Computed properties of KCoNiIn9 (P-6m2)

KCoNiIn9 was modelled from KCo2In9 (P6/mmm) by replacing 50% of the Co by Ni in an ordered pattern.

Structure relaxed by PBEsol in the program Quantum ESPRESSO. Relaxed separately: the machine-learned potential MACE-MPA-0 and PBE (VASP).

Computing times, on virtual CPUs of a shared server
Method | k-points | One run
PBEsol (Quantum ESPRESSO) | 4×4×7 | 2.8 min on 8 CPUs
PBE (VASP) | 4×4×7 | not given
r2SCAN+rVV10 (VASP) | 4×4×7 | not given
MACE-MPA-0 | n/a | under 1 s on 1 CPU
One run is the wall time to compute the 12-atom cell from scratch, at fixed geometry with those k-points, plus any analysis of its bands, orbitals and charges, which differs between methods.

The density of states is a broadened average over interpolated bands, and can be 20% or more from the value at the Fermi level itself. The properties listed below are for a state with no moment on Co or Ni.

{"space_group": "P-6m2 (No. 187)", "abc_angstrom": [8.65, 8.65, 4.266], "angles": [90, 90, 120], "sites": [["K", "1a", 0, 0, 0], ["Ni", "1e", 0.6667, 0.3333, 0], ["Co", "1c", 0.3333, 0.6667, 0], ["In", "3k", 0.415, 0.2075, 0.5], ["In", "3j", 0.0005, 0.5002, 0], ["In", "3k", 0.2106, 0.4212, 0.5]]}

Formation energy (eV/atom): PBEsol gives −0.123, MACE-MPA-0 gives −0.095, PBE gives −0.101
Volume per atom (Å³): PBEsol gives 23.03, MACE-MPA-0 gives 24.72, PBE gives 24.65
Bulk modulus (GPa): MACE-MPA-0 gives 40
Density of states within 0.4 eV of E_F (states/eV per atom): PBEsol gives 0.32, PBE gives 0.38

It has no band gap in PBEsol.

At 0 K, MACE-MPA-0 finds no imaginary vibration in a supercell of 24 atoms.